Tetragonal FeSbO4 from first principles

The starting structure is Materials Project mp-761281.

How was it computed?
PBE: plane-wave DFT (VASP), gave the structure
CHGNet 0.3.0: machine-learned potential, relaxed for itself

Computing times, on virtual CPUs of a shared server
Method | k-points | One run
PBE (VASP) | 7×7×7 | 4.1 min on 2 CPUs
CHGNet 0.3.0 | n/a | under 1 s on 1 CPU
One run is the wall time to compute the 12-atom cell from scratch, at fixed geometry with those k-points, plus any analysis of its bands, orbitals and charges, which differs between methods.

PBE often misses the gap of magnetic compounds like this one. Bulk FeSbO4 was computed with parallel spins. At its relaxed geometry under PBE, one antiparallel start ends about 70 meV per magnetic atom higher, and no other order was tried.

Where are the atoms?
The crystal is tetragonal (I41md). Its primitive cell in fractional coordinates:
a, b, c = 5.614, 5.614, 5.614 Å; α, β, γ = 107.04°, 107.04°, 114.45°
O 0.7612 0.4489 0.6877
O 0.2421 0.9322 0.6901
O 0.3236 0.5112 0.8123
O 0.8019 0.9921 0.8099
O 0.6989 0.5112 0.1877
O 0.1822 0.9921 0.1901
O 0.7612 0.0736 0.3123
O 0.2421 0.5519 0.3099
Fe 0.7419 0.7419 0
Fe 0.9919 0.4919 0.5
Sb 0.2514 0.2514 0
Sb 0.5014 0.0014 0.5

What does the calculation predict?
Formation energy (eV/atom): PBE gives −1.316
Spin moment per atom (μB): PBE gives 0.50
Volume per atom (Å³): PBE gives 11.28, CHGNet 0.3.0 gives 11.52
Bulk modulus (GPa): CHGNet 0.3.0 gives 132

What has been measured?
A sample of this composition has been made, with a cell that fits P42/mnm (Moraes et al., 2022).

What is known of its stability?
At 0 K, CHGNet 0.3.0 finds no imaginary vibration at the zone centre.